Magnetic moments of CrNb2O7 (Cm)

The starting structure is that of TiNb2O7 (Cm), with Ti replaced by Cr.

VASP relaxed the atoms and the lattice in PBE+U, with PBE PAW potentials (O, Cr_pv, Nb_pv), a 520 eV cutoff, Gaussian smearing of 0.05 eV, U = 3.7 eV on Cr d and 6×6×6 k-points along the computed cell's own vectors. r2SCAN was run once at that geometry, with no U, from the same starting spins. Its potential for Cr has the 3p shell in the core. The spins are collinear and spin–orbit coupling is left out, so no moment has an orbital part. An atom's moment is the part within a sphere round it, so the atoms' moments needn't add up to the cell's. In a test, such moments on V to Ni lay typically 0.2 to 0.4 μB from measured ordered moments. In a test, a search of spin orders like the one below ended with antiparallel spins for three in four known antiferromagnets, and with parallel ones for seven in eight ferromagnets.

Computing times, on virtual CPUs of a shared Intel Xeon server
Method | k-points | Work | Runs | Total CPU time
PBE+U (VASP) | 6×6×6 | 1 cell of 30 atoms, relaxed | 7 | 30 h
r2SCAN (VASP) | 6×6×6 | 1 cell of 30 atoms, fixed geometry | 1 | 13 h
A total includes any relaxation, mostly from another method's geometry, and further runs for band edges, spin states, other properties or references, whose cells and meshes can differ.

A machine-learned potential finds that the relaxed structure, once disturbed, distorts and gains about 5 meV per atom or more. The PBE+U formation energy is against the pure elements, each relaxed by the same method but with no U on Cr. It includes the fitted corrections of Wang et al. (2021) that the Materials Project uses: −0.687 eV for each O and −1.999 eV for each Cr. In a test on known compounds, such values lay typically 0.05 eV per atom from measured enthalpies, and over 0.18 in one case of ten. It doesn't show whether the crystal is stable against other compounds.

The crystal is monoclinic (Cm). Its 30-atom cell in fractional coordinates:
a, b, c = 3.888, 10.416, 11.29 Å; α, β, γ = 67.09°, 99.92°, 100.76°
O 0.3683 0.1671 0.5695
O 0.6313 0.8307 0.4319
O 0.0514 0.9048 0.198
O 0.9462 0.0943 0.7981
O 0.4024 0.4284 0.3764
O 0.6001 0.5748 0.6254
O 0.1308 0.4374 0.8242
O 0.8719 0.5583 0.1856
O 0.1022 0.1926 0.0118
O 0.8978 0.8116 0.984
O 0.1742 0.7485 0.6
O 0.8269 0.2528 0.4009
O 0.285 0.5723 0.9977
O 0.7066 0.4081 0.005
O 0.2093 0.0421 0.3765
O 0.7855 0.9564 0.6147
O 0.2469 0.3077 0.1861
O 0.7471 0.6969 0.7972
O 0.0255 0.6333 0.4176
O 0.9773 0.366 0.5885
O 0.4966 0.997 0.9962
Cr 0.3025 0.232 0.3729
Cr 0.6983 0.772 0.6246
Cr 0.1957 0.3683 0.023
Nb 0.0833 0.5168 0.6497
Nb 0.9215 0.4809 0.3621
Nb 0.1195 0.8643 0.3747
Nb 0.88 0.1364 0.6235
Nb 0.0076 0.0137 0.0014
Nb 0.8085 0.6342 0.9827

Spin moments in μB, in the same order of atoms:
PBE+U: −0.02 −0.03 −0.01 −0.01 −0.01 −0.02 −0.02 −0.01 −0.02 −0.03 0.00 −0.02 −0.02 −0.12 −0.03 −0.05 −0.37 −0.10 −0.01 0.00 0.00 2.78 2.15 1.75 0.01 0.01 0.05 0.04 0.03 0.05
r2SCAN: −0.01 −0.03 −0.01 −0.01 0.00 −0.02 −0.02 −0.01 0.01 −0.03 0.02 0.00 −0.01 −0.06 −0.02 −0.04 −0.36 −0.11 −0.01 0.00 0.01 2.61 2.08 1.65 0.02 0.02 0.06 0.05 0.04 0.07

Net spin moment of the 30-atom cell: PBE+U gives 6.00 μB, r2SCAN gives 6.00 μB
Formation energy: PBE+U gives −2.695 eV/atom
Volume: PBE+U gives 13.71 Å³ per atom

In PBE+U the state given has antiparallel spins that don't cancel, and a gap at the computed k-points. Its spins started with sizes of 4 μB on Cr and 0.6 μB on Nb. The crystal was first relaxed from a start with parallel spins, and two other patterns of signs were then tried at that geometry. The first state is the one given. The nearest other had antiparallel spins that don't cancel, with a net moment of 1.99 μB for this cell, and lay 3 meV per atom of Cr above it. So small a difference leaves the true order open. The relaxation kept the symmetry of the atoms and their starting spins. Any distortions of under 0.02 Å were then averaged out.